Crystal record: K2MgNiF6 (P4/mmm)

The starting structure is that of K2MgCuF6 (P4/mmm), with Cu replaced by Ni.

VASP relaxed the atoms and the lattice in PBE+U, with PBE PAW potentials (F, Mg, K_sv, Ni_pv), a 520 eV cutoff, Gaussian smearing of 0.05 eV, U = 6.2 eV on Ni d and 4×4×3 k-points along the computed cell's own vectors. r2SCAN was run once at that geometry, with no U, from the same starting spins. The spins are collinear and spin–orbit coupling is left out, so no moment has an orbital part. An atom's moment is the part within a sphere round it, so the atoms' moments needn't add up to the cell's. In a test, such moments on V to Ni lay typically 0.2 to 0.4 μB from measured ordered moments. In a test, a search of spin orders like the one below ended with antiparallel spins for three in four known antiferromagnets, and with parallel ones for seven in eight ferromagnets.

Computing times, on virtual CPUs of a shared Intel Xeon server
Method | k-points | Work | Runs | Total CPU time
PBE+U (VASP) | 4×4×3 | 1 cell of 20 atoms, relaxed | 8 | 1.8 h
r2SCAN (VASP) | 4×4×3 | 1 cell of 20 atoms, fixed geometry | 1 | 40 min
A total includes any relaxation, mostly from another method's geometry, and further runs for band edges, spin states, other properties or references, whose cells and meshes can differ.

The PBE+U formation energy is against the pure elements, each relaxed by the same method but with no U on Ni. It includes the fitted corrections of Wang et al. (2021) that the Materials Project uses: −0.462 eV for each F and −2.541 eV for each Ni. In a test on known compounds, such values lay typically 0.05 eV per atom from measured enthalpies, and over 0.18 in one case of ten. It doesn't show whether the crystal is stable against other compounds.

Property | Method and value
Net spin moment of the 20-atom cell | PBE+U gives 0.00 μB, r2SCAN gives 0.00 μB
Formation energy | PBE+U gives −3.122 eV/atom
Volume | PBE+U gives 13.33 Å³ per atom

In PBE+U the state given has antiparallel spins that cancel, and a gap at the computed k-points. Its spins started with sizes of 3 μB on Ni. The cell was doubled to hold this order. The crystal was first relaxed from a start with parallel spins, and two other patterns of signs were then tried at that geometry. The lower lay 31 meV per atom of Ni below the first state, so it was relaxed in its turn and is the one given. The first had parallel spins, with a net moment of 4.00 μB for this cell. An order that wasn't tried may lie lower. The relaxation kept the symmetry of the atoms and their starting spins. Any distortions of under 0.02 Å were then averaged out.

The crystal is tetragonal (P4/mmm). Its 20-atom cell in POSCAR format:
K2MgNiF6
1.0
-4.0555 -4.0555 0
-4.0555 4.0555 0
0 0 -8.1043
F Mg K Ni
12 2 4 2
Direct
0 0 0.7486
0 0 0.2514
0.75 0.25 0
0.75 0.25 0.5
0.75 0.75 0
0.75 0.75 0.5
0.5 0.5 0.7486
0.5 0.5 0.2514
0.25 0.75 0
0.25 0.75 0.5
0.25 0.25 0
0.25 0.25 0.5
0 0 0.5
0.5 0.5 0.5
0.5 0 0.7515
0.5 0 0.2485
0 0.5 0.7515
0 0.5 0.2485
0 0 0
0.5 0.5 0

Spin moments in μB, in the same order of atoms:
PBE+U: 0.02 0.02 0.00 0.00 0.00 0.00 −0.02 −0.02 0.00 0.00 0.00 0.00 0.00 0.00 0.00 0.00 0.00 0.00 1.83 −1.83
r2SCAN: 0.03 0.03 0.00 0.00 0.00 0.00 −0.03 −0.03 0.00 0.00 0.00 0.00 0.00 0.00 0.00 0.00 0.00 0.00 1.74 −1.74